K2Zn2ScInCl12 (C2)

K2Zn2ScInCl12 was modelled from CsZnInCl6 (P312) by replacing Cs by K, then replacing 50% of the In by Sc in an ordered pattern.

Method
Structure relaxed by HSE06 in the program VASP. Relaxed separately: r2SCAN (VASP) and the machine-learned potential PET-MAD-S 1.6.

Computing times, on virtual CPUs of a shared Intel Xeon server
Method | k-points | One run
HSE06 (VASP) | 2×2×2 | 9.3 min on 16 CPUs
r2SCAN (VASP) | 4×4×4 | 8 min on 16 CPUs
mBEEF (VASP) | 4×4×4 | 12 min on 8 CPUs
HSE03 (VASP) | 2×2×2 | 5.2 min on 16 CPUs
PET-MAD-S 1.6 | n/a | under 1 s on 1 CPU
One run is the wall time to compute the 18-atom cell from scratch, at fixed geometry with those k-points, plus any analysis of its bands, orbitals and charges, which differs between methods. Semilocal runs correct the energies, forces and stresses of HSE06 (VASP) for a coarse k-mesh, and a single run's time leaves them out.

The HSE06 k-mesh is coarse, which can put its gap about 0.1 eV off.

Properties
Method | Band gap (eV) | Formation energy (eV/atom) | Volume per atom (Å³) | Bulk modulus (GPa)
HSE06 | 5.37 | −1.681 | 28.36 | n/a
r2SCAN | 4.39 | −1.806 | 27.64 | n/a
PET-MAD-S 1.6 | n/a | −1.844 | 27.83 | 20

In HSE06 the gap is nearly direct in this ordered cell.

Stability
At 0 K, PET-MAD-S 1.6 finds no imaginary vibration in a supercell of 36 atoms.

Structure
{"space_group": "C2 (No. 5)", "abc_angstrom": [15.423, 11.245, 6.488], "angles": [90, 114.85, 90], "sites": [["Cl", "4c", 0.1016, 0.2534, 0.7325], ["Cl", "4c", 0.1016, 0.7505, 0.2279], ["Cl", "4c", 0.399, 0.0635, 0.2148], ["Cl", "4c", 0.1021, 0.0632, 0.2832], ["Cl", "4c", 0.1017, 0.4363, 0.2891], ["Cl", "4c", 0.3984, 0.4333, 0.2088], ["Zn", "2b", 0, 0.4168, 0.5], ["Zn", "2a", 0, 0.9161, 0], ["Sc", "2a", 0, 0.583, 0], ["In", "2b", 0, 0.0837, 0.5], ["K", "4c", 0.2506, 0.2501, 0.2539]]}